Relaxed structures: Ag3NbSe4

In Ag3NbSe4, one Se atom in 16 was replaced by P or Sb. All runs used one cell of 32 atoms, in which the atoms and the lattice relaxed.

P substituting for Se in Ag3NbSe4 (P-43m), 1 in 16, relaxed in r2SCAN (VASP):
{"group": "R3m", "cell": {"a": 17.456, "c": 10.728}, "sites": [["Ag", "9b", 0.0829, 0.1658, 0.167], ["Ag", "9b", 0.1582, 0.0791, 0.8258], ["Ag", "18c", 0.0006, 0.2511, 0.5007], ["Nb", "3a", 0, 0, 0.0002], ["Nb", "9b", 0.1669, 0.3338, 0.3341], ["P", "3a", 0, 0, 0.7793], ["Se", "9b", 0.0001, 0.5001, 0.7701], ["Se", "9b", 0.0897, 0.1795, 0.4107], ["Se", "9b", 0.1561, 0.078, 0.0756], ["Se", "18c", 0.0908, 0.412, 0.411]]}

P substituting for Se in Ag3NbSe4 (P-43m), 1 in 16, relaxed in PBEsol (VASP):
{"group": "R3m", "cell": {"a": 17.138, "c": 10.54}, "sites": [["Ag", "9b", 0.083, 0.166, 0.1673], ["Ag", "9b", 0.1594, 0.0797, 0.8266], ["Ag", "18c", 0.0006, 0.2512, 0.5004], ["Nb", "3a", 0, 0, 0.001], ["Nb", "9b", 0.167, 0.3339, 0.3339], ["P", "3a", 0, 0, 0.7756], ["Se", "9b", 0.0002, 0.5001, 0.7659], ["Se", "9b", 0.0884, 0.1768, 0.4121], ["Se", "9b", 0.1587, 0.0794, 0.0772], ["Se", "18c", 0.0894, 0.4135, 0.412]]}

Sb substituting for Se in Ag3NbSe4 (P-43m), 1 in 16, relaxed in r2SCAN (VASP):
{"group": "R3m", "cell": {"a": 17.597, "c": 10.679}, "sites": [["Ag", "9b", 0.0827, 0.1655, 0.1679], ["Ag", "9b", 0.165, 0.0825, 0.8319], ["Ag", "18c", 0.0853, 0.4172, 0.1672], ["Nb", "3a", 0, 0, 0.9994], ["Nb", "9b", 0.0021, 0.5011, 0.0016], ["Sb", "3a", 0, 0, 0.7401], ["Se", "9b", 0.0016, 0.5008, 0.7697], ["Se", "9b", 0.089, 0.178, 0.4127], ["Se", "9b", 0.1536, 0.0768, 0.0771], ["Se", "18c", 0.0899, 0.4084, 0.4123]]}

Sb substituting for Se in Ag3NbSe4 (P-43m), 1 in 16, relaxed in PBEsol (VASP):
{"group": "R3m", "cell": {"a": 17.275, "c": 10.486}, "sites": [["Ag", "9b", 0.0827, 0.1653, 0.1684], ["Ag", "9b", 0.166, 0.083, 0.832], ["Ag", "18c", 0.0851, 0.417, 0.1669], ["Nb", "3a", 0, 0, 0.9996], ["Nb", "9b", 0.0022, 0.5011, 0.0017], ["Sb", "3a", 0, 0, 0.7356], ["Se", "9b", 0.0019, 0.501, 0.7656], ["Se", "9b", 0.0876, 0.1752, 0.4146], ["Se", "9b", 0.1562, 0.0781, 0.0787], ["Se", "18c", 0.0884, 0.4098, 0.4134]]}
